Relaxed structures: AgScTe2

In AgScTe2, every Ag atom was replaced by Cu or Au. Each began in the structure of AgScTe2, and the atoms and the lattice relaxed within its symmetry.

AgScTe2 (I-42d), relaxed in HSE06 (VASP):
{"group": "I-42d", "cell": {"a": 6.491, "c": 13.024}, "sites": [["Ag", "4a", 0, 0, 0], ["Sc", "4b", 0, 0, 0.5], ["Te", "8d", 0.245, 0.75, 0.625]]}

AgScTe2 (I-42d), relaxed in vdW-DF3-opt1 (Quantum ESPRESSO):
{"group": "I-42d", "cell": {"a": 6.413, "c": 12.911}, "sites": [["Ag", "4a", 0, 0, 0], ["Sc", "4b", 0, 0, 0.5], ["Te", "8d", 0.2488, 0.75, 0.625]]}

CuScTe2 (I-42d), relaxed in HSE06 (VASP):
{"group": "I-42d", "cell": {"a": 6.246, "c": 12.624}, "sites": [["Cu", "4a", 0, 0, 0], ["Sc", "4b", 0, 0, 0.5], ["Te", "8d", 0.2275, 0.75, 0.125]]}

CuScTe2 (I-42d), relaxed in PBEsol (GPAW):
{"group": "I-42d", "cell": {"a": 6.184, "c": 12.286}, "sites": [["Cu", "4a", 0, 0, 0], ["Sc", "4b", 0, 0, 0.5], ["Te", "8d", 0.2211, 0.75, 0.125]]}

CuScTe2 (I-42d), relaxed in vdW-DF3-opt1 (Quantum ESPRESSO):
{"group": "I-42d", "cell": {"a": 6.205, "c": 12.365}, "sites": [["Cu", "4a", 0, 0, 0], ["Sc", "4b", 0, 0, 0.5], ["Te", "8d", 0.2231, 0.75, 0.125]]}

AuScTe2 (I-42d), unstable to distortion according to a learned potential, relaxed in vdW-DF3-opt1 (Quantum ESPRESSO):
{"group": "I-42d", "cell": {"a": 6.316, "c": 13.094}, "sites": [["Au", "4a", 0, 0, 0], ["Sc", "4b", 0, 0, 0.5], ["Te", "8d", 0.2457, 0.75, 0.125]]}

AuScTe2 (I-42d), held on the lattice of AgScTe2, relaxed in HSE06 (VASP):
{"group": "I-42d", "cell": {"a": 6.492, "c": 13.028}, "sites": [["Au", "4a", 0, 0, 0], ["Sc", "4b", 0, 0, 0.5], ["Te", "8d", 0.2463, 0.75, 0.125]]}

AuScTe2 (I-42d), held on the lattice of AgScTe2, relaxed in PBEsol (GPAW):
{"group": "I-42d", "cell": {"a": 6.358, "c": 12.885}, "sites": [["Au", "4a", 0, 0, 0], ["Sc", "4b", 0, 0, 0.5], ["Te", "8d", 0.2427, 0.75, 0.125]]}

AuScTe2 (I-42d), held on the lattice of AgScTe2, relaxed in r2SCAN (VASP):
{"group": "I-42d", "cell": {"a": 6.472, "c": 13.007}, "sites": [["Au", "4a", 0, 0, 0], ["Sc", "4b", 0, 0, 0.5], ["Te", "8d", 0.2443, 0.75, 0.125]]}

AuScTe2 (I-42d), held on the lattice of AgScTe2, relaxed in vdW-DF3-opt1 (Quantum ESPRESSO):
{"group": "I-42d", "cell": {"a": 6.414, "c": 12.908}, "sites": [["Au", "4a", 0, 0, 0], ["Sc", "4b", 0, 0, 0.5], ["Te", "8d", 0.2459, 0.75, 0.125]]}
